YAgZnAl2 (I4mm)

YAgZnAl2 was modelled from YCuZnAl2 (I4mm) by replacing Cu by Ag.

Method
The geometry is from r2SCAN (500 eV cutoff) under symmetry constraints. Values from the hybrid HSE06 follow a separate relaxation.

Computing times, on virtual CPUs of a shared AMD EPYC server
Method | k-points | One run
r2SCAN | 10×10×10 | 51 s on 1 CPU
r2SCAN+SOC | 10×10×10 | 1.8 min on 1 CPU
HSE06 | 8×8×8 | 82 s on 4 CPUs
One run is the wall time to compute the 5-atom cell from scratch, at fixed geometry with those k-points, plus any analysis of its bands, orbitals and charges, which differs between methods.

The plasma energy is the unscreened one, from the bands' slopes on the Fermi surface, which was sampled on a fine grid of its own, and not on the k-mesh. It is not the plasmon's energy, which is shifted by transitions between bands. Among metals that have been measured, Drude fits to optical data mostly come within 10% of such values for simple and noble metals. They are up to about 40% lower for transition metals and their compounds, and lower still for strongly correlated ones. The mean over directions is a root mean square. The resistivity is only the part that phonons cause in a perfect, ordered crystal, by the Boltzmann equation with harmonic phonons and no thermal expansion. In tests, half of 74 compounds measured 1.1 to 2 times r2SCAN's value, or 1.2 to 2.1 times PBEsol's, in part from their defects. A quarter measured more, carbides often several times as much, and a few about a third less than was computed. The mean over directions is the inverse of the mean conductivity, and is near a polycrystal's value. HSE06 tends to make a metal's bands too wide and its moments too large, so a GGA is often nearer to measurement.

Structure
The crystal is tetragonal (I4mm). Its primitive cell in POSCAR format:
YAgZnAl2
1.0
0 -4.1257 0
-4.1257 0 0
2.0628 -2.0628 -5.5978
Al Ag Zn Y
2 1 1 1
Direct
0.7468 0.7532 0.5063
0.2468 0.2532 0.5063
0.3871 0.6129 0.2258
0.611 0.389 0.7781
0.0091 0.9909 0.9817

Stability
At 0 K, r2SCAN finds no imaginary vibration in a supercell of 320 atoms.

Properties
Property | r2SCAN | HSE06
Formation energy (eV/atom) | −0.410 | −0.393
Volume per atom (Å³) | 19.06 | 19.31
Resistivity from phonons at 300 K (mean over directions), in μΩ cm | 13.3 | n/a
Drude plasma energy (mean over directions), in eV | 5.48 | n/a

It has no band gap in r2SCAN. It has none in HSE06 either.